Cubic Re2Fe21C6 from first principles

The starting structure is that of Re2Co21B6 (Fm-3m), with Co replaced by Fe, and B replaced by C.

Method
VASP relaxed the atoms and the lattice in PBE, with PBE PAW potentials (C, Fe_pv, Re), a 520 eV cutoff, Gaussian smearing of 0.1 eV and 5×5×5 k-points along the computed cell's own vectors. The spins are collinear and spin–orbit coupling is left out, so no moment has an orbital part. An atom's moment is the part within a sphere round it, so the atoms' moments needn't add up to the cell's. In a test, such moments on V to Ni lay typically 0.2 to 0.4 μB from measured ordered moments.

Computing times, on virtual CPUs of a shared Intel Xeon server
Method | k-points | Work | Runs | Total CPU time
PBE (VASP) | 5×5×5 | 1 cell of 29 atoms, relaxed | 3 | 2.5 h
A total includes any relaxation, mostly from another method's geometry, and further runs for band edges, spin states, other properties or references, whose cells and meshes can differ.

The PBE formation energy is against the pure elements, each relaxed by the same method, and has no fitted corrections. In a test on known compounds, such values lay typically 0.05 eV per atom from measured enthalpies, and over 0.18 in one case of ten.

Structure
The crystal is cubic (Fm-3m). Its 29-atom cell in JSON:
{"lattice_angstrom": [[0.0, 5.2235, 5.2235], [5.2235, 0.0, 5.2235], [5.2235, 5.2235, 0.0]], "species": ["C", "C", "C", "C", "C", "C", "Fe", "Fe", "Fe", "Fe", "Fe", "Fe", "Fe", "Fe", "Fe", "Fe", "Fe", "Fe", "Fe", "Fe", "Fe", "Fe", "Fe", "Fe", "Fe", "Fe", "Fe", "Re", "Re"], "fractional": [[0.2197, 0.2197, 0.7803], [0.7803, 0.2197, 0.7803], [0.2197, 0.7803, 0.7803], [0.7803, 0.7803, 0.2197], [0.2197, 0.7803, 0.2197], [0.7803, 0.2197, 0.2197], [0.5, 0.5, 0.5], [0.1175, 0.1175, 0.6475], [0.1175, 0.6475, 0.1175], [0.6475, 0.1175, 0.1175], [0.1175, 0.1175, 0.1175], [0.8825, 0.8825, 0.3525], [0.8825, 0.3525, 0.8825], [0.3525, 0.8825, 0.8825], [0.8825, 0.8825, 0.8825], [0.5, 0.5, 0.84], [0.16, 0.5, 0.84], [0.5, 0.16, 0.84], [0.16, 0.84, 0.5], [0.5, 0.84, 0.5], [0.5, 0.84, 0.16], [0.84, 0.16, 0.5], [0.84, 0.5, 0.16], [0.84, 0.5, 0.5], [0.5, 0.5, 0.16], [0.5, 0.16, 0.5], [0.16, 0.5, 0.5], [0.25, 0.25, 0.25], [0.75, 0.75, 0.75]]}

Spin moments in μB, in the same order of atoms:
PBE: −0.09 −0.09 −0.09 −0.09 −0.09 −0.09 2.67 0.92 0.92 0.92 0.92 0.92 0.92 0.92 0.92 2.14 2.14 2.14 2.14 2.14 2.14 2.14 2.14 2.14 2.14 2.14 2.14 −0.32 −0.32

Results
Property | Method and value
Net spin moment of the 29-atom cell | PBE gives 34.07 μB
Formation energy | PBE gives 0.028 eV/atom
Volume | PBE gives 9.83 Å³ per atom

In PBE the state given has parallel spins, and no gap or one of under 0.1 eV. Its spins started with sizes of 3 μB on Fe. The crystal was relaxed from a start with parallel spins. No other order was tried, so the true one is left open. The relaxation kept the symmetry of the atoms and their starting spins. Any distortions of under 0.02 Å were then averaged out.

As the formation energy is positive, the crystal is unstable against its elements in this method.